Relaxed structures: Cs2ZnSi

One point defect at a time was put into Cs2ZnSi: Si vacancy; Cs vacancy; Cu interstitial. The perfect cell has 32 atoms. Its lattice was held, and the atoms relaxed.

Cs2ZnSi (Cmcm), relaxed in r2SCAN+D4:
{"group": "Cmcm", "cell": {"a": 11.581, "b": 7.844, "c": 6.62}, "sites": [["Cs", "8g", 0.1661, 0.3487, 0.25], ["Si", "4c", 0, 0.2115, 0.75], ["Zn", "4a", 0, 0, 0]]}

A neutral Si vacancy in Cs2ZnSi (Cmcm), 32-atom cell, spin-polarized, relaxed in r2SCAN:
{"group": "Amm2", "cell": {"a": 11.637, "b": 13.302, "c": 15.756}, "sites": [["Cs", "4c", 0.1648, 0, 0.5499], ["Cs", "4c", 0.1659, 0, 0.0514], ["Cs", "4c", 0.3308, 0, 0.786], ["Cs", "4c", 0.3314, 0, 0.3089], ["Cs", "8f", 0.1659, 0.2457, 0.2021], ["Cs", "8f", 0.3334, 0.2496, 0.4531], ["Si", "2a", 0, 0, 0.2729], ["Si", "2a", 0, 0, 0.7697], ["Si", "2b", 0.5, 0, 0.5179], ["Si", "4d", 0, 0.2483, 0.9817], ["Si", "4e", 0.5, 0.241, 0.2173], ["Zn", "4d", 0, 0.1241, 0.8756], ["Zn", "4d", 0, 0.1259, 0.3772], ["Zn", "4e", 0.5, 0.0912, 0.1322], ["Zn", "4e", 0.5, 0.1263, 0.621]]}

A neutral Si vacancy in Cs2ZnSi (Cmcm), 32-atom cell, spin-polarized, relaxed in PBEsol (doubtful):
{"group": "Amm2", "cell": {"a": 11.396, "b": 13.016, "c": 15.535}, "sites": [["Cs", "4c", 0.1654, 0, 0.5499], ["Cs", "4c", 0.168, 0, 0.0524], ["Cs", "4c", 0.3302, 0, 0.7865], ["Cs", "4c", 0.3312, 0, 0.3073], ["Cs", "8f", 0.165, 0.2474, 0.2025], ["Cs", "8f", 0.3318, 0.2482, 0.4518], ["Si", "2a", 0, 0, 0.2685], ["Si", "2a", 0, 0, 0.7665], ["Si", "2b", 0.5, 0, 0.5134], ["Si", "4d", 0, 0.249, 0.9859], ["Si", "4e", 0.5, 0.2414, 0.2213], ["Zn", "4d", 0, 0.1236, 0.8769], ["Zn", "4d", 0, 0.1254, 0.3772], ["Zn", "4e", 0.5, 0.0935, 0.131], ["Zn", "4e", 0.5, 0.1256, 0.6207]]}

A neutral Si vacancy in Cs2ZnSi (Cmcm), 32-atom cell, spin-polarized, relaxed in r2SCAN+D4:
{"group": "Amm2", "cell": {"a": 11.581, "b": 13.241, "c": 15.688}, "sites": [["Cs", "4c", 0.1652, 0, 0.5502], ["Cs", "4c", 0.1665, 0, 0.0515], ["Cs", "4c", 0.3307, 0, 0.7872], ["Cs", "4c", 0.3311, 0, 0.3091], ["Cs", "8f", 0.1663, 0.2459, 0.2017], ["Cs", "8f", 0.3333, 0.2497, 0.4527], ["Si", "2a", 0, 0, 0.2719], ["Si", "2a", 0, 0, 0.7689], ["Si", "2b", 0.5, 0, 0.5175], ["Si", "4d", 0, 0.2485, 0.9822], ["Si", "4e", 0.5, 0.241, 0.2182], ["Zn", "4d", 0, 0.1241, 0.8755], ["Zn", "4d", 0, 0.1259, 0.377], ["Zn", "4e", 0.5, 0.0914, 0.1318], ["Zn", "4e", 0.5, 0.1262, 0.6213]]}

A neutral Cs vacancy in Cs2ZnSi (Cmcm), 32-atom cell, spin-polarized, relaxed in r2SCAN:
31
Lattice="0 7.878 6.6511 0 -7.878 6.6511 11.6366 0 0" pbc="T T T"
Si 0.262 -1.482 1.663
Cs 4.508 -1.218 1.663
Zn 0.073 0.123 3.349
Zn 5.798 3.9 3.313
Cs 7.727 0.963 4.68
Cs 9.6 -2.651 4.758
Cs 1.87 -2.687 4.948
Si 5.744 -2.391 4.989
Cs 3.825 1.157 4.979
Si 11.57 1.736 5.042
Cs 1.87 5.191 5.028
Si 5.744 5.487 4.988
Cs 9.6 5.227 5.218
Zn 0.073 -7.755 6.627
Zn 5.861 3.82 6.65
Zn 5.798 -3.978 6.663
Zn 11.588 0.049 6.668
Si 5.777 -5.605 8.314
Cs 1.952 -5.088 8.314
Cs 9.689 -5.083 8.314
Si 11.633 -1.617 8.314
Cs 3.891 -1.229 8.314
Cs 7.763 -1.181 8.314
Si 5.783 2.167 8.314
Cs 1.912 2.834 8.314
Cs 9.582 2.779 8.314
Zn 11.588 0.049 9.96
Zn 5.861 3.82 9.978
Cs 3.825 1.157 11.648
Si 11.57 1.736 11.586
Cs 7.727 0.963 11.948

A neutral Cs vacancy in Cs2ZnSi (Cmcm), 32-atom cell, spin-polarized, relaxed in PBEsol:
31
Lattice="0 7.7673 6.5078 0 -7.7673 6.5078 11.396 0 0" pbc="T T T"
Si 0.238 -1.537 1.627
Cs 4.391 -1.198 1.627
Zn 5.684 3.851 3.233
Zn 0.065 0.108 3.275
Cs 7.584 0.945 4.568
Cs 9.404 -2.623 4.673
Cs 1.848 -2.649 4.842
Si 5.629 -2.286 4.891
Cs 3.748 1.152 4.878
Si 11.338 1.762 4.933
Cs 1.848 5.119 4.92
Si 5.629 5.482 4.87
Cs 9.404 5.144 5.089
Zn 0.065 -7.659 6.486
Zn 5.684 -3.916 6.529
Zn 11.347 0.041 6.525
Zn 5.742 3.783 6.493
Si 5.659 -5.585 8.135
Cs 1.92 -5.031 8.135
Cs 9.489 -5.005 8.135
Si 11.386 -1.66 8.135
Cs 3.794 -1.214 8.135
Cs 7.6 -1.155 8.135
Si 5.648 2.106 8.135
Cs 9.367 2.732 8.135
Cs 1.867 2.788 8.135
Zn 11.347 0.041 9.744
Zn 5.742 3.783 9.776
Si 11.338 1.762 11.337
Cs 3.748 1.152 11.391
Cs 7.584 0.945 11.702

A neutral Cs vacancy in Cs2ZnSi (Cmcm), 32-atom cell, spin-polarized, relaxed in r2SCAN+D4:
31
Lattice="0 7.844 6.6203 0 -7.844 6.6203 11.5807 0 0" pbc="T T T"
Si 0.246 -1.492 1.655
Cs 4.457 -1.212 1.655
Zn 0.07 0.119 3.334
Zn 5.771 3.882 3.294
Cs 9.554 -2.646 4.746
Cs 7.699 0.953 4.657
Cs 1.865 -2.681 4.929
Si 5.717 -2.367 4.97
Cs 3.808 1.15 4.956
Si 11.519 1.74 5.019
Cs 1.865 5.163 5.001
Si 5.717 5.476 4.961
Cs 9.554 5.198 5.184
Zn 0.07 -7.725 6.596
Zn 5.771 -3.962 6.636
Zn 11.533 0.049 6.638
Zn 5.838 3.81 6.616
Si 5.749 -5.595 8.275
Cs 1.941 -5.064 8.275
Cs 9.637 -5.059 8.275
Si 11.574 -1.622 8.275
Cs 3.865 -1.219 8.275
Cs 7.729 -1.168 8.275
Si 5.758 2.156 8.275
Cs 1.908 2.823 8.275
Cs 9.54 2.781 8.275
Zn 11.533 0.049 9.913
Zn 5.838 3.81 9.935
Si 11.519 1.74 11.532
Cs 3.808 1.15 11.595
Cs 7.699 0.953 11.894

A neutral Cu interstitial in Cs2ZnSi (Cmcm), 32-atom cell, spin-polarized, relaxed in r2SCAN:
33
Lattice="0 7.878 6.6511 0 -7.878 6.6511 11.6366 0 0" pbc="T T T"
Zn 0.022 0.005 0.013
Cs 3.998 -1.144 1.634
Si 0.092 -1.63 1.702
Cs 7.846 -1.193 1.653
Zn 11.572 -0.012 3.39
Zn 4.756 3.579 3.942
Si 6.044 5.581 4.797
Cs 7.522 1.273 4.879
Cs 9.718 5.158 4.919
Cs 1.919 -2.885 5.022
Cs 9.719 -2.762 4.995
Si 5.875 -2.314 4.957
Si 11.392 1.64 5.037
Cs 1.832 5.177 5.061
Cs 3.531 0.697 5.289
Zn 5.825 3.944 6.518
Zn 5.864 -3.862 6.71
Zn 11.591 -0.026 6.666
Cs 7.933 -0.91 8.072
Si 5.747 2.341 8.229
Cs 9.78 -5.135 8.315
Si 0.145 -1.691 8.296
Cs 1.91 2.762 8.276
Cs 9.693 2.81 8.262
Si 5.846 -5.445 8.436
Cs 1.953 -5.205 8.425
Cs 4.025 -1.316 8.458
Cu 6.688 -3.569 9.525
Zn 0.055 -0.009 9.928
Zn 5.809 3.951 9.922
Cs 7.756 1.246 11.607
Cs 3.914 1.259 11.611
Si 11.632 1.623 11.613

A neutral Cu interstitial in Cs2ZnSi (Cmcm), 32-atom cell, spin-polarized, relaxed in PBEsol:
33
Lattice="0 7.7673 6.5078 0 -7.7673 6.5078 11.396 0 0" pbc="T T T"
Zn 0.023 0.005 0.01
Cs 7.682 -1.174 1.613
Cs 3.902 -1.14 1.59
Si 0.086 -1.665 1.662
Zn 11.34 -0.011 3.314
Zn 4.669 3.507 3.906
Si 5.923 5.554 4.698
Si 5.767 -2.23 4.847
Cs 7.391 1.261 4.781
Cs 9.5 5.098 4.807
Cs 1.9 -2.849 4.913
Cs 9.519 -2.721 4.885
Si 11.18 1.682 4.922
Cs 1.793 5.098 4.94
Cs 3.471 0.673 5.165
Zn 5.692 3.88 6.391
Zn 11.356 -0.021 6.517
Zn 5.747 -3.798 6.579
Cs 7.766 -0.896 7.905
Cs 9.564 -5.059 8.137
Si 0.128 -1.722 8.112
Si 5.621 2.232 8.057
Cs 1.88 2.723 8.088
Cs 9.479 2.775 8.08
Cs 1.918 -5.125 8.247
Si 5.694 -5.419 8.273
Cs 3.92 -1.298 8.281
Cu 6.547 -3.495 9.278
Zn 0.052 -0.006 9.71
Zn 5.693 3.887 9.703
Cs 3.83 1.237 11.366
Cs 7.607 1.243 11.366
Si 11.395 1.658 11.36

A neutral Cu interstitial in Cs2ZnSi (Cmcm), 32-atom cell, spin-polarized, relaxed in r2SCAN+D4:
33
Lattice="0 7.844 6.6203 0 -7.844 6.6203 11.5807 0 0" pbc="T T T"
Zn 0.021 0.003 0.015
Cs 7.811 -1.178 1.646
Cs 3.978 -1.137 1.622
Si 0.093 -1.631 1.701
Zn 11.515 -0.009 3.381
Zn 4.734 3.561 3.929
Si 6.013 5.57 4.778
Si 5.852 -2.293 4.93
Cs 7.493 1.265 4.858
Cs 9.669 5.135 4.901
Cs 1.92 -2.882 4.997
Cs 9.673 -2.756 4.975
Si 11.34 1.649 5.018
Cs 1.826 5.154 5.038
Cs 3.513 0.688 5.257
Zn 5.793 3.927 6.491
Zn 11.535 -0.026 6.636
Zn 5.838 -3.843 6.677
Cs 7.898 -0.9 8.036
Si 5.716 2.316 8.19
Cs 1.902 2.753 8.234
Cs 9.638 2.806 8.229
Cs 9.73 -5.109 8.276
Si 0.143 -1.699 8.254
Si 5.813 -5.428 8.397
Cs 1.944 -5.182 8.384
Cs 3.999 -1.305 8.416
Cu 6.657 -3.548 9.476
Zn 0.053 -0.014 9.877
Zn 5.782 3.932 9.873
Cs 3.892 1.245 11.556
Cs 7.721 1.239 11.555
Si 11.576 1.619 11.557
